Relaxed structures: Ga3Al3N4P2

The amount of C in Ga3Al3N4P2 was varied, by putting it in place of one P atom (next to 2 Al and 2 Ga) in cells of 36 and 24 atoms. In each cell the atoms and the lattice relaxed.

Ga3Al3N4P2 (Cm), relaxed in PBEsol (VASP):
{"group": "Cm", "cell": {"a": 12.57, "b": 3.362, "c": 8.01, "beta": 106.08}, "sites": [["Al", "2a", 0.0728, 0, 0.5964], ["Al", "2a", 0.2676, 0.5, 0.5269], ["Al", "2a", 0.3853, 0, 0.2852], ["Ga", "2a", 0.1094, 0, 0.2562], ["Ga", "2a", 0.2332, 0.5, 0.925], ["Ga", "2a", 0.4294, 0, 0.9096], ["N", "2a", 0.1579, 0.5, 0.6564], ["N", "2a", 0.2656, 0, 0.4063], ["N", "2a", 0.316, 0, 0.0276], ["N", "2a", 0.4781, 0.5, 0.3554], ["P", "2a", 0.1023, 0.5, 0.0755], ["P", "2a", 0.4324, 0.5, 0.7294]]}

C substituting for P (next to 2 Al and 2 Ga) in Ga3Al3N4P2 (Cm), 16.7% C, relaxed in PBEsol (VASP):
36
Lattice="-2.1433 0 7.675 -6.2378 -4.9294 0.0257 6.2378 -4.9294 -0.0257" pbc="T T T"
Ga 3.147 -6.573 0.587
Ga -3.095 -4.908 0.59
Ga 3.143 -3.308 0.565
Ga 0.695 -1.643 0.61
Ga 0.637 -8.013 0.882
Ga 0.637 -5.132 0.882
C 0.311 -6.573 2.138
P -5.971 -4.951 2.096
P 0.267 -3.265 2.07
N -2.652 -8.194 2.615
N -2.652 -4.951 2.615
N -2.76 -1.643 2.628
Al -1.494 -6.573 2.974
Al 4.452 -4.944 3.066
Al -1.786 -3.272 3.092
Al 1.716 -6.573 3.476
Al -4.309 -4.951 3.614
Al 1.928 -3.265 3.588
N 1.637 -4.92 4.531
N -4.567 -6.573 4.583
N -4.601 -3.296 4.556
N -1.073 -6.573 4.92
N -1.126 -3.281 4.939
N -7.363 -4.934 4.964
Al -0.112 -8.22 5.51
Al -0.112 -4.925 5.51
Al -0.094 -1.643 5.462
Ga 3.262 -4.922 5.649
Ga -2.913 -6.573 5.66
Ga -2.976 -3.294 5.674
P -3.292 -1.643 7.115
P -3.229 -8.206 7.162
P -3.229 -4.939 7.162
N -6.015 -6.573 7.439
N 0.141 -4.948 7.498
N -6.096 -3.267 7.524

C substituting for P (next to 2 Al and 2 Ga) in Ga3Al3N4P2 (Cm), 25% C, relaxed in PBEsol (VASP):
24
Lattice="-6.2173 1.6177 0.0083 0.0008 6.4736 0.0035 2.1141 3.2331 -7.6807" pbc="T T T"
Ga -0.909 4.85 -7.103
Ga -1.053 8.091 -7.066
Ga -3.455 6.258 -6.83
Ga -3.466 9.924 -6.839
P -3.809 8.091 -5.581
C -3.78 4.85 -5.517
N -0.561 4.823 -5.091
N -0.529 8.115 -5.061
Al 0.616 3.239 -4.708
Al 0.355 6.457 -4.586
Al -2.333 4.836 -4.216
Al -2.171 8.113 -4.05
N -2.452 3.258 -3.096
N -2.447 6.454 -3.138
N -5.166 4.863 -2.761
N -5.223 8.08 -2.724
Al -4.204 3.232 -2.155
Al -4.191 6.477 -2.17
Ga -0.782 3.284 -2.063
Ga -0.855 6.427 -2.011
P -1.066 1.634 -0.561
P -1.143 4.832 -0.48
N -3.937 3.207 -0.18
N -3.944 6.505 -0.188
